Crystal record: K2Mg2PSb (P4mm)

K2Mg2PSb was derived from Na2Mg2PSb (P4mm) by replacing Na by K.

Method
r2SCAN: meta-GGA DFT (VASP), gave the structure
G0W0@r2SCAN: many-body GW (VASP), at the r2SCAN geometry

Computing times, on virtual CPUs of a shared Intel Xeon server
Method | k-points | One run
r2SCAN (VASP) | 6×6×4 | not given
TPSS (VASP) | 6×6×4 | not given
TASK (GPAW) | 6×6×4 | 6.1 min on 2 CPUs
M06 (VASP) | 3×3×2 | not given
HSE06 (VASP) | 3×3×2 | not given
G0W0@r2SCAN (VASP) | 3×3×2 | not given
evGW0@r2SCAN (VASP) | 3×3×2 | not given
One run is the wall time to compute the 6-atom cell from scratch, at fixed geometry with those k-points, plus any analysis of its bands, orbitals and charges, which differs between methods.

The G0W0@r2SCAN gap is rough, as its basis and k-mesh aren't fully converged. Spin-orbit coupling is left out of the properties listed below, though the crystal holds Sb. The formation energy's elemental references include orthorhombic P. For the thermal conductivity, force constants were fitted to randomly displaced supercells, with k-meshes of their own, for the phonons' Boltzmann equation with three-phonon, four-phonon and isotope scattering. The crystal is perfect, ordered and at its 0 K volume, and conduction and scattering by electrons are left out. With r2SCAN or PBEsol, half of about 90 measured crystals came within a fifth and nine in ten within a factor of 2, not counting the softest and most anharmonic, for which no value is given. Where no program gave Born charges under r2SCAN, PBEsol's were used, which in eleven tests changed a value by up to 4%. A random alloy can conduct several times less than an ordered one, and tens of times less if its masses differ widely. A learned potential lacks long-range dipole forces, and is typically 10 to 25% from DFT.

Structure
data_K2Mg2PSb
_symmetry_space_group_name_H-M 'P4mm'
_symmetry_Int_Tables_number 99
_cell_length_a 4.626
_cell_length_b 4.626
_cell_length_c 7.955
_cell_angle_alpha 90
_cell_angle_beta 90
_cell_angle_gamma 90
loop_
_atom_site_label
_atom_site_fract_x
_atom_site_fract_y
_atom_site_fract_z
K1 0 0 0.9958
K2 0.5 0.5 0.2817
Mg1 0 0.5 0.6599
P1 0.5 0.5 0.8304
Sb1 0 0 0.447

Stability
At 0 K, r2SCAN finds no imaginary vibration at the zone centre.

Properties
Property | Method and value
Band gap (eV) | r2SCAN gives 1.66, G0W0@r2SCAN gives 2.27
Formation energy (eV/atom) | r2SCAN gives −0.744
Volume per atom (Å³) | r2SCAN gives 28.37
Mean lattice thermal conductivity at 300 K (W/(m K)) | r2SCAN gives 2.86

In r2SCAN the gap is nearly direct; the valence edge is mainly Sb p and P p. The self-consistent evGW0@r2SCAN in the program VASP gives a band gap of 2.33 eV.